Computed properties of Ag8In3Sn (Imm2)

This crystal was modelled from Ag2In (Cmcm) by replacing 25% of the In by Sn in an ordered pattern.

We optimised the atoms and lattice with plane-wave r2SCAN, keeping the symmetry. For comparison we relaxed it with PBEsol and the machine-learned potential SevenNet-0.

Computing times, on virtual CPUs of a shared Intel Xeon server
Method | k-points | One run
r2SCAN | 7×7×7 | 6 min on 2 CPUs
PBEsol | 7×7×7 | 4.5 min on 1 CPU
r2SCAN+SOC | 7×7×7 | 3.6 min on 6 CPUs
SevenNet-0 | n/a | under 1 s on 1 CPU
One run is the wall time to compute the 12-atom cell from scratch, at fixed geometry with those k-points, plus any analysis of its bands, orbitals and charges, which differs between methods.

The density of states is a broadened average over interpolated bands, and can be 20% or more from the value at the Fermi level itself.

The crystal is orthorhombic, Imm2 (No. 44), with a = 9.033 Å, b = 9.708 Å, c = 5.241 Å. Its sites are Ag 4c (0.173, 0, 0.173), 4c (0.330, 0, 0.672), 8e (0.328, 0.249, 0.329); Sn 2a (0, 0, 0.688); In 2b (1/2, 0, 0.187), 4d (0, 0.251, 0.309).

Property | r2SCAN | PBEsol | SevenNet-0
Formation energy (eV/atom) | −0.022 | −0.056 | −0.044
Volume per atom (Å³) | 19.15 | 18.51 | 19.82
Bulk modulus (GPa) | n/a | 93 | 70
Density of states within 0.4 eV of E_F (states/eV per atom) | 0.26 | 0.28 | n/a
Shear modulus (GPa) | n/a | 29 | 11
Debye temperature from elasticity (K) | n/a | 217 | 135

It has no band gap in r2SCAN.

At 0 K, r2SCAN finds no imaginary vibration at the zone centre. Its r2SCAN energy of mixing from Ag2In and Ag2Sn in the Cmcm structure is −3 meV/atom.